Relaxed structures: Ru4Ni3

Films of Ru4Ni3 with (001) faces were cut to different thicknesses. Each has the bulk's composition, and bare surfaces. Indices refer to the conventional cell of the ordered crystal (C2/m). On the cubic axes of the simpler crystal in which Ni and Ru aren't told apart, (001) is of the type {311}. The in-plane lattice was held at the bulk's, and all atoms relaxed.

Ru4Ni3 (C2/m), relaxed in r2SCAN:
{"group": "C2/m", "cell": {"a": 8.575, "b": 2.635, "c": 7.648, "beta": 95.66}, "sites": [["Ni", "2b", 0, 0.5, 0], ["Ni", "4i", 0.1425, 0.5, 0.5628], ["Ru", "4i", 0.0687, 0, 0.2855], ["Ru", "4i", 0.2161, 0, 0.8535]]}

Ru4Ni3 (C2/m), relaxed in PBEsol:
{"group": "C2/m", "cell": {"a": 8.545, "b": 2.622, "c": 7.627, "beta": 95.66}, "sites": [["Ni", "2b", 0, 0.5, 0], ["Ni", "4i", 0.1424, 0.5, 0.5634], ["Ru", "4i", 0.0689, 0, 0.2857], ["Ru", "4i", 0.2159, 0, 0.8537]]}

Ru4Ni3 (C2/m), relaxed in r2SCAN+rVV10:
{"group": "C2/m", "cell": {"a": 8.551, "b": 2.628, "c": 7.623, "beta": 95.63}, "sites": [["Ni", "2b", 0, 0.5, 0], ["Ni", "4i", 0.1427, 0.5, 0.5628], ["Ru", "4i", 0.0685, 0, 0.2858], ["Ru", "4i", 0.2159, 0, 0.8535]]}

The (001) surface of Ru4Ni3 (C2/m), 7.6 Å film, relaxed in r2SCAN:
7
Lattice="4.4853 -0.0018 0 -0.7732 2.5195 0 0 0 19.6259" pbc="T T F"
Ni 0.341 1.483 6.609
Ru 2.663 2.196 7.672
Ru 1.179 0.362 8.689
Ni 3.378 1.037 9.813
Ru 1.091 1.713 10.937
Ru 3.319 2.397 11.954
Ni 1.929 0.592 13.017

The (001) surface of Ru4Ni3 (C2/m), 7.6 Å film, relaxed in PBEsol:
7
Lattice="4.4691 0.0002 0 -0.7693 2.5067 0 0 0 19.6259" pbc="T T F"
Ni 0.351 1.479 6.618
Ru 2.65 2.185 7.67
Ru 1.17 0.359 8.696
Ni 3.366 1.033 9.813
Ru 1.093 1.707 10.93
Ru 3.313 2.388 11.956
Ni 1.912 0.587 13.008

The (001) surface of Ru4Ni3 (C2/m), 7.6 Å film, relaxed in r2SCAN+rVV10:
7
Lattice="4.473 -0.0016 0 -0.771 2.5121 0 0 0 19.6259" pbc="T T F"
Ni 0.346 1.481 6.611
Ru 2.656 2.19 7.673
Ru 1.174 0.36 8.693
Ni 3.368 1.034 9.813
Ru 1.09 1.709 10.933
Ru 3.31 2.39 11.953
Ni 1.918 0.589 13.015

The (001) surface of Ru4Ni3 (C2/m), 15.2 Å film, relaxed in r2SCAN:
14
Lattice="4.4853 -0.0018 0 -0.7732 2.5195 0 0 0 27.2153" pbc="T T F"
Ni 0.342 1.483 6.6
Ru 2.658 2.194 7.663
Ru 1.163 0.357 8.679
Ni 3.368 1.034 9.804
Ru 1.101 1.716 10.918
Ru 3.342 2.404 11.973
Ni 1.892 0.581 13.132
Ni -0.343 1.273 14.083
Ru 1.919 1.967 15.243
Ru 0.448 0.138 16.298
Ni 2.666 0.818 17.411
Ru 0.386 1.497 18.536
Ru 2.603 2.177 19.553
Ni 1.207 0.37 20.616

The (001) surface of Ru4Ni3 (C2/m), 15.2 Å film, relaxed in PBEsol:
14
Lattice="4.4691 0.0002 0 -0.7693 2.5067 0 0 0 27.2153" pbc="T T F"
Ni 0.353 1.48 6.619
Ru 2.647 2.184 7.671
Ru 1.157 0.355 8.695
Ni 3.359 1.031 9.813
Ru 1.101 1.709 10.923
Ru 3.334 2.395 11.979
Ni 1.887 0.579 13.128
Ni -0.343 1.266 14.087
Ru 1.91 1.958 15.236
Ru 0.443 0.136 16.293
Ni 2.655 0.815 17.402
Ru 0.387 1.49 18.52
Ru 2.597 2.168 19.544
Ni 1.191 0.366 20.597

The (001) surface of Ru4Ni3 (C2/m), 15.2 Å film, relaxed in r2SCAN+rVV10:
14
Lattice="4.473 -0.0016 0 -0.771 2.5121 0 0 0 27.2153" pbc="T T F"
Ni 0.346 1.48 6.613
Ru 2.65 2.188 7.675
Ru 1.157 0.355 8.694
Ni 3.358 1.031 9.815
Ru 1.098 1.711 10.926
Ru 3.331 2.397 11.98
Ni 1.885 0.578 13.134
Ni -0.34 1.27 14.082
Ru 1.916 1.962 15.235
Ru 0.447 0.137 16.29
Ni 2.66 0.816 17.401
Ru 0.388 1.493 18.522
Ru 2.597 2.171 19.541
Ni 1.199 0.368 20.602

The (001) surface of Ru4Ni3 (C2/m), 22.8 Å film, relaxed in r2SCAN:
21
Lattice="4.4853 -0.0018 0 -0.7732 2.5195 0 0 0 34.8048" pbc="T T F"
Ni 0.34 1.483 6.588
Ru 2.657 2.194 7.653
Ru 1.161 0.356 8.668
Ni 3.366 1.033 9.793
Ru 1.1 1.716 10.907
Ru 3.342 2.404 11.962
Ni 1.89 0.58 13.122
Ni -0.345 1.273 14.077
Ru 1.915 1.966 15.228
Ru 0.435 0.134 16.29
Ni 2.657 0.815 17.402
Ru 0.393 1.499 18.515
Ru 2.625 2.184 19.577
Ni 1.173 0.36 20.728
Ni 3.423 1.05 21.683
Ru 1.198 1.746 22.842
Ru 3.44 2.434 23.898
Ni 1.947 0.598 25.012
Ru -0.333 1.276 26.137
Ru 1.883 1.956 27.151
Ni 0.488 0.15 28.217

The (001) surface of Ru4Ni3 (C2/m), 22.8 Å film, relaxed in PBEsol:
21
Lattice="4.4691 0.0002 0 -0.7693 2.5067 0 0 0 34.8048" pbc="T T F"
Ni 0.352 1.479 6.618
Ru 2.646 2.184 7.672
Ru 1.156 0.355 8.695
Ni 3.358 1.031 9.812
Ru 1.101 1.709 10.922
Ru 3.334 2.395 11.979
Ni 1.886 0.579 13.128
Ni -0.344 1.266 14.09
Ru 1.907 1.956 15.233
Ru 0.432 0.133 16.294
Ni 2.647 0.812 17.402
Ru 0.393 1.492 18.511
Ru 2.619 2.175 19.572
Ni 1.17 0.359 20.714
Ni 3.408 1.046 21.677
Ru 1.191 1.737 22.826
Ru 3.424 2.422 23.883
Ni 1.937 0.594 24.993
Ru -0.33 1.27 26.11
Ru 1.879 1.948 27.133
Ni 0.474 0.145 28.187

The (001) surface of Ru4Ni3 (C2/m), 22.8 Å film, relaxed in r2SCAN+rVV10:
21
Lattice="4.473 -0.0016 0 -0.771 2.5121 0 0 0 34.8048" pbc="T T F"
Ni 0.342 1.479 6.613
Ru 2.647 2.187 7.677
Ru 1.154 0.354 8.695
Ni 3.355 1.03 9.815
Ru 1.096 1.711 10.926
Ru 3.329 2.396 11.981
Ni 1.882 0.578 13.134
Ni -0.344 1.269 14.087
Ru 1.91 1.961 15.233
Ru 0.432 0.133 16.293
Ni 2.649 0.813 17.402
Ru 0.393 1.495 18.512
Ru 2.618 2.178 19.572
Ni 1.169 0.359 20.718
Ni 3.417 1.049 21.67
Ru 1.199 1.742 22.824
Ru 3.432 2.428 23.879
Ni 1.944 0.597 24.99
Ru -0.328 1.274 26.11
Ru 1.881 1.952 27.127
Ni 0.484 0.148 28.192
